Relaxed structures: TiTe2

Films of TiTe2 with (001) faces were cut to different thicknesses. Each has the bulk's composition, and bare surfaces. The in-plane lattice was held at the bulk's, and all atoms relaxed.

The (001) surface of TiTe2 (Fd-3m), 5.4 Å film, relaxed in PBEsol (VASP):
12
Lattice="7.6339 0 0 0 7.6339 0 0 0 15.7967" pbc="T T F"
Te 1.747 0 6.221
Te 5.887 0 6.221
Te 1.941 3.817 6.502
Te 5.693 3.817 6.502
Ti 0 2.107 6.975
Ti 0 5.527 6.975
Ti 2.107 0 8.822
Ti 5.527 0 8.822
Te 3.817 1.941 9.294
Te 3.817 5.693 9.294
Te 0 1.747 9.575
Te 0 5.887 9.575

The (001) surface of TiTe2 (Fd-3m), 8.1 Å film, relaxed in PBEsol (VASP):
18
Lattice="7.6339 0 0 0 7.6339 0 0 0 18.4958" pbc="T T F"
Te 1.889 3.817 6.31
Te 5.745 3.817 6.31
Te 1.852 0 6.49
Te 5.782 0 6.49
Ti 0 2.035 6.869
Ti 0 5.599 6.869
Te 3.817 1.98 8.994
Te 3.817 5.654 8.994
Ti 1.908 0 9.248
Ti 5.725 0 9.248
Te 0 1.98 9.502
Te 0 5.654 9.502
Ti 3.817 2.035 11.627
Ti 3.817 5.599 11.627
Te 1.965 0 12.006
Te 5.669 0 12.006
Te 1.928 3.817 12.186
Te 5.706 3.817 12.186

The (001) surface of TiTe2 (Fd-3m), 10.8 Å film, relaxed in PBEsol (VASP):
24
Lattice="7.6339 0 0 0 7.6339 0 0 0 21.1948" pbc="T T F"
Te 1.912 3.817 6.351
Te 5.722 3.817 6.351
Te 1.871 0 6.493
Te 5.763 0 6.493
Ti 0 2.031 6.826
Ti 0 5.603 6.826
Ti 1.994 0 9.245
Ti 5.64 0 9.245
Te 3.817 2.009 9.172
Te 3.817 5.624 9.172
Te 0 1.932 9.44
Te 0 5.702 9.44
Te 1.885 3.817 11.755
Te 5.749 3.817 11.755
Ti 3.817 1.823 11.95
Ti 3.817 5.811 11.95
Te 1.808 0 12.023
Te 5.826 0 12.023
Ti 1.786 3.817 14.369
Ti 5.848 3.817 14.369
Te 3.817 1.946 14.702
Te 3.817 5.688 14.702
Te 0 1.905 14.844
Te 0 5.729 14.844
